Computed properties of BeCd2S2Se (I4mm)

BeCd2S2Se was derived from MgPb2S2Se (I4mm; itself made from PbS by substitution) by replacing Pb by Cd, then replacing Mg by Be.

Method
Structure relaxed by PBEsol in the program VASP.

Computing times, on virtual CPUs of a shared AMD EPYC server
Method | k-points | One run
PBEsol (VASP) | 10×10×10 | 2.3 min on 1 CPU
One run is the wall time to compute the 6-atom cell from scratch, at fixed geometry with those k-points, plus any analysis of its bands, orbitals and charges, which differs between methods.

A machine-learned potential finds that this structure, once disturbed, distorts and gains at least 342 meV per atom. The formation energy's elemental references include the S8 molecule.

Structure
Tetragonal, I4mm (No. 107), with a = 3.803 Å, c = 15.455 Å
Be 2a (0, 0, 0.3254)
S 2a (0, 0, 0.1849), 2a (0, 0, 0.8334)
Se 2a (0, 0, 0.4862)
Cd 2a (0, 0, 0.0005), 2a (0, 0, 0.6696)

Be has 5 S at 2.17 to 2.69 and 1 Se at 2.48 Å.

Properties
Formation energy (eV/atom): PBEsol gives −0.363
Volume per atom (Å³): PBEsol gives 18.63

It has no band gap in PBEsol. r2SCAN in the program GPAW has no result, as its relaxation didn't settle in 14 steps. The machine-learned potential MACE-MPA-0 has no result, as it relaxes the crystal to another structure.